Relaxed structures: Pd2CuSn

In Pd2CuSn, every Pd atom was replaced by Rh, Ag or Au. Each began in the structure of Pd2CuSn, and the atoms and the lattice relaxed within its symmetry.

Pd2CuSn (P4/mmm), relaxed in r2SCAN-L (VASP):
{"group": "P4/mmm", "cell": {"a": 4.029, "c": 3.874}, "sites": [["Cu", "1a", 0, 0, 0], ["Pd", "2e", 0, 0.5, 0.5], ["Sn", "1c", 0.5, 0.5, 0]]}

Pd2CuSn (P4/mmm), relaxed in HISS+SOC (our DFT code):
{"group": "P4/mmm", "cell": {"a": 4.05, "c": 3.731}, "sites": [["Cu", "1a", 0, 0, 0], ["Pd", "2e", 0, 0.5, 0.5], ["Sn", "1c", 0.5, 0.5, 0]]}

Rh2CuSn (P4/mmm), relaxed in PBEsol (our DFT code) (doubtful: two programs disagree under PBEsol):
{"group": "P4/mmm", "cell": {"a": 4.274, "c": 3.167}, "sites": [["Cu", "1a", 0, 0, 0], ["Rh", "2e", 0, 0.5, 0.5], ["Sn", "1c", 0.5, 0.5, 0]]}

Rh2CuSn (P4/mmm), relaxed in LDA (GPAW):
{"group": "P4/mmm", "cell": {"a": 4.246, "c": 3.144}, "sites": [["Cu", "1a", 0, 0, 0], ["Rh", "2e", 0, 0.5, 0.5], ["Sn", "1c", 0.5, 0.5, 0]]}

Rh2CuSn (P4/mmm), relaxed in r2SCAN-L (VASP):
{"group": "P4/mmm", "cell": {"a": 4.328, "c": 3.201}, "sites": [["Cu", "1a", 0, 0, 0], ["Rh", "2e", 0, 0.5, 0.5], ["Sn", "1c", 0.5, 0.5, 0]]}

Rh2CuSn (P4/mmm), relaxed in r2SCAN+SOC (our DFT code):
{"group": "P4/mmm", "cell": {"a": 4.296, "c": 3.177}, "sites": [["Cu", "1a", 0, 0, 0], ["Rh", "2e", 0, 0.5, 0.5], ["Sn", "1c", 0.5, 0.5, 0]]}

Rh2CuSn (P4/mmm), relaxed in HSE06 (our DFT code):
{"group": "P4/mmm", "cell": {"a": 4.292, "c": 3.169}, "sites": [["Cu", "1a", 0, 0, 0], ["Rh", "2e", 0, 0.5, 0.5], ["Sn", "1c", 0.5, 0.5, 0]]}

Rh2CuSn (P4/mmm), relaxed in HISS+SOC (our DFT code):
{"group": "P4/mmm", "cell": {"a": 4.273, "c": 3.162}, "sites": [["Cu", "1a", 0, 0, 0], ["Rh", "2e", 0, 0.5, 0.5], ["Sn", "1c", 0.5, 0.5, 0]]}

Ag2CuSn (P4/mmm), relaxed in LDA (GPAW):
{"group": "P4/mmm", "cell": {"a": 3.954, "c": 4.148}, "sites": [["Ag", "2e", 0, 0.5, 0.5], ["Cu", "1a", 0, 0, 0], ["Sn", "1c", 0.5, 0.5, 0]]}

Ag2CuSn (P4/mmm), relaxed in r2SCAN+SOC (our DFT code):
{"group": "P4/mmm", "cell": {"a": 4.03, "c": 4.258}, "sites": [["Ag", "2e", 0, 0.5, 0.5], ["Cu", "1a", 0, 0, 0], ["Sn", "1c", 0.5, 0.5, 0]]}

Ag2CuSn (P4/mmm), relaxed in HISS+SOC (our DFT code):
{"group": "P4/mmm", "cell": {"a": 4.028, "c": 4.352}, "sites": [["Ag", "2e", 0, 0.5, 0.5], ["Cu", "1a", 0, 0, 0], ["Sn", "1c", 0.5, 0.5, 0]]}

Au2CuSn (P4/mmm), unstable to distortion according to a learned potential, relaxed in LDA (GPAW):
{"group": "P4/mmm", "cell": {"a": 4.088, "c": 3.99}, "sites": [["Au", "2e", 0, 0.5, 0.5], ["Cu", "1a", 0, 0, 0], ["Sn", "1c", 0.5, 0.5, 0]]}

Au2CuSn (P4/mmm), unstable to distortion according to a learned potential, relaxed in r2SCAN+SOC (our DFT code):
{"group": "P4/mmm", "cell": {"a": 4.139, "c": 4.041}, "sites": [["Au", "2e", 0, 0.5, 0.5], ["Cu", "1a", 0, 0, 0], ["Sn", "1c", 0.5, 0.5, 0]]}

Au2CuSn (P4/mmm), unstable to distortion according to a learned potential, relaxed in HISS+SOC (our DFT code):
{"group": "P4/mmm", "cell": {"a": 4.213, "c": 3.901}, "sites": [["Au", "2e", 0, 0.5, 0.5], ["Cu", "1a", 0, 0, 0], ["Sn", "1c", 0.5, 0.5, 0]]}

Ag2CuSn (P4/mmm), held on the lattice of Pd2CuSn, relaxed in r2SCAN (our DFT code):
{"group": "P4/mmm", "cell": {"a": 3.999, "c": 3.839}, "sites": [["Ag", "2e", 0, 0.5, 0.5], ["Cu", "1a", 0, 0, 0], ["Sn", "1c", 0.5, 0.5, 0]]}

Ag2CuSn (P4/mmm), held on the lattice of Pd2CuSn, relaxed in PBEsol (our DFT code):
{"group": "P4/mmm", "cell": {"a": 3.969, "c": 3.825}, "sites": [["Ag", "2e", 0, 0.5, 0.5], ["Cu", "1a", 0, 0, 0], ["Sn", "1c", 0.5, 0.5, 0]]}

Ag2CuSn (P4/mmm), held on the lattice of Pd2CuSn, relaxed in LDA (GPAW):
{"group": "P4/mmm", "cell": {"a": 3.931, "c": 3.789}, "sites": [["Ag", "2e", 0, 0.5, 0.5], ["Cu", "1a", 0, 0, 0], ["Sn", "1c", 0.5, 0.5, 0]]}

Ag2CuSn (P4/mmm), held on the lattice of Pd2CuSn, relaxed in r2SCAN+SOC (our DFT code):
{"group": "P4/mmm", "cell": {"a": 4.0, "c": 3.836}, "sites": [["Ag", "2e", 0, 0.5, 0.5], ["Cu", "1a", 0, 0, 0], ["Sn", "1c", 0.5, 0.5, 0]]}

Ag2CuSn (P4/mmm), held on the lattice of Pd2CuSn, relaxed in HSE06 (our DFT code):
{"group": "P4/mmm", "cell": {"a": 4.046, "c": 3.766}, "sites": [["Ag", "2e", 0, 0.5, 0.5], ["Cu", "1a", 0, 0, 0], ["Sn", "1c", 0.5, 0.5, 0]]}

Ag2CuSn (P4/mmm), held on the lattice of Pd2CuSn, relaxed in HISS+SOC (our DFT code):
{"group": "P4/mmm", "cell": {"a": 4.049, "c": 3.733}, "sites": [["Ag", "2e", 0, 0.5, 0.5], ["Cu", "1a", 0, 0, 0], ["Sn", "1c", 0.5, 0.5, 0]]}
